Relaxed structures: Sc4ZnS2

One point defect at a time was put into Sc4ZnS2: Sc vacancy (next to 2 S and 2 Zn); Zn vacancy. The perfect cell has 28 atoms. Its lattice was held, and the atoms relaxed.

Sc4ZnS2 (Cmcm), relaxed in r2SCAN:
{"group": "Cmcm", "cell": {"a": 3.662, "b": 11.932, "c": 12.54}, "sites": [["S", "8f", 0, 0.364, 0.059], ["Sc", "4a", 0, 0, 0], ["Sc", "4c", 0, 0.4354, 0.25], ["Sc", "8f", 0, 0.2701, 0.6217], ["Zn", "4c", 0, 0.11, 0.25]]}

Sc4ZnS2 (started in Cmcm), relaxed in PBEsol (doubtful: it relaxed to a cell whose proportions differ from the given one's by over 8%):
{"group": "P2_1/m", "cell": {"a": 3.619, "b": 12.408, "c": 6.176, "beta": 107.04}, "sites": [["S", "4f", 0.3643, 0.56, 0.7286], ["Sc", "2a", 0, 0, 0], ["Sc", "2e", 0.436, 0.75, 0.8722], ["Sc", "4f", 0.2701, 0.1198, 0.5401], ["Zn", "2e", 0.1107, 0.75, 0.2216]]}

A neutral Sc vacancy (next to 2 S and 2 Zn) in Sc4ZnS2 (Cmcm), 28-atom cell, relaxed in r2SCAN:
27
Lattice="1.8311 5.9662 0 -7.3243 0 0 3.6621 0 12.54" pbc="T T T"
S -3.628 4.346 0.815
S -0.035 4.36 0.809
Sc -1.852 2.635 1.536
Sc -5.476 2.824 1.488
Zn -3.947 1.218 3.135
Zn 0.297 1.198 3.135
Sc -0.013 5.45 3.135
Sc -1.852 2.635 4.734
Sc 1.849 2.824 4.782
S -3.628 4.346 5.455
S -0.035 4.36 5.461
Sc -1.845 5.946 6.306
Sc 1.847 5.935 6.291
S -1.827 1.615 7.019
S 1.828 1.629 7.002
Sc -3.661 3.238 7.78
Sc 0 3.236 7.758
Sc -1.83 0.776 9.409
Sc 1.832 0.776 9.401
Zn -1.831 4.655 9.413
Zn 1.831 4.655 9.397
Sc 0.001 3.238 11.03
Sc 3.662 3.236 11.052
S -1.835 1.629 11.808
S 1.835 1.615 11.791
Sc -1.815 5.935 12.519
Sc 1.817 5.946 12.504

A neutral Sc vacancy (next to 2 S and 2 Zn) in Sc4ZnS2 (Cmcm), 28-atom cell, relaxed in PBEsol (doubtful: it relaxed to a cell whose proportions differ from the given one's by over 8%):
27
Lattice="1.8096 5.9045 0 -7.2383 0 0 3.6191 0 12.408" pbc="T T T"
S -0.037 4.322 0.812
S -3.583 4.316 0.864
Sc -1.823 2.61 1.513
Sc -5.417 2.797 1.455
Zn 0.336 1.147 3.102
Zn -3.951 1.159 3.102
Sc -0.01 5.396 3.102
Sc -1.823 2.61 4.691
Sc 1.821 2.797 4.749
S -3.583 4.316 5.34
S -0.037 4.322 5.392
Sc -1.83 5.884 6.245
Sc 1.832 5.872 6.226
S -1.806 1.598 6.949
S 1.806 1.617 6.941
Sc -3.613 3.215 7.657
Sc -0.004 3.208 7.653
Sc -1.808 0.769 9.308
Sc 1.811 0.769 9.304
Zn -1.809 4.601 9.315
Zn 1.81 4.601 9.297
Sc 0.006 3.215 10.955
Sc 3.615 3.208 10.959
S -1.813 1.617 11.671
S 1.814 1.598 11.663
Sc -1.787 5.872 12.386
Sc 1.789 5.884 12.367

A neutral Zn vacancy in Sc4ZnS2 (Cmcm), 28-atom cell, relaxed in r2SCAN:
27
Lattice="1.8311 5.9662 0 -7.3243 0 0 3.6621 0 12.54" pbc="T T T"
S -0.002 4.324 0.793
S -3.66 4.358 0.798
Sc -5.462 2.707 1.544
Sc -1.869 2.718 1.564
Zn 0 1.311 3.135
Sc -3.481 5.428 3.135
Sc -0.156 5.366 3.135
Sc -1.869 2.718 4.706
Sc 1.862 2.707 4.726
S -0.002 4.324 5.477
S -3.66 4.358 5.472
Sc 1.826 5.936 6.292
Sc -1.827 5.878 6.468
S -1.829 1.617 6.995
S 1.827 1.613 6.998
Sc -3.666 3.222 7.759
Sc 0.002 3.217 7.766
Sc -1.832 0.779 9.405
Sc 1.831 0.779 9.406
Zn -1.831 4.646 9.403
Zn 1.831 4.646 9.407
Sc 3.664 3.217 11.044
Sc -0.004 3.222 11.051
S -1.835 1.613 11.812
S 1.833 1.617 11.815
Sc 1.835 5.878 12.342
Sc -1.836 5.936 12.518

A neutral Zn vacancy in Sc4ZnS2 (Cmcm), 28-atom cell, relaxed in PBEsol (doubtful: it relaxed to a cell whose proportions differ from the given one's by over 8%):
27
Lattice="1.8096 5.9045 0 -7.2383 0 0 3.6191 0 12.408" pbc="T T T"
S -3.616 4.318 0.814
S -0.004 4.282 0.804
Sc -5.401 2.68 1.511
Sc -1.844 2.683 1.528
Zn 0 1.298 3.102
Sc -0.161 5.324 3.102
Sc -3.43 5.393 3.102
Sc -1.844 2.683 4.676
Sc 1.837 2.68 4.693
S -3.616 4.318 5.39
S -0.004 4.282 5.4
Sc 1.803 5.878 6.214
Sc -1.804 5.815 6.394
S -1.809 1.597 6.934
S 1.807 1.593 6.933
Sc -3.623 3.195 7.648
Sc 0.002 3.185 7.656
Sc -1.81 0.762 9.308
Sc 1.809 0.762 9.304
Zn -1.81 4.587 9.306
Zn 1.809 4.587 9.306
Sc -0.004 3.195 10.964
Sc 3.621 3.185 10.956
S -1.812 1.593 11.679
S 1.81 1.597 11.678
Sc 1.815 5.815 12.218
Sc -1.816 5.878 12.398
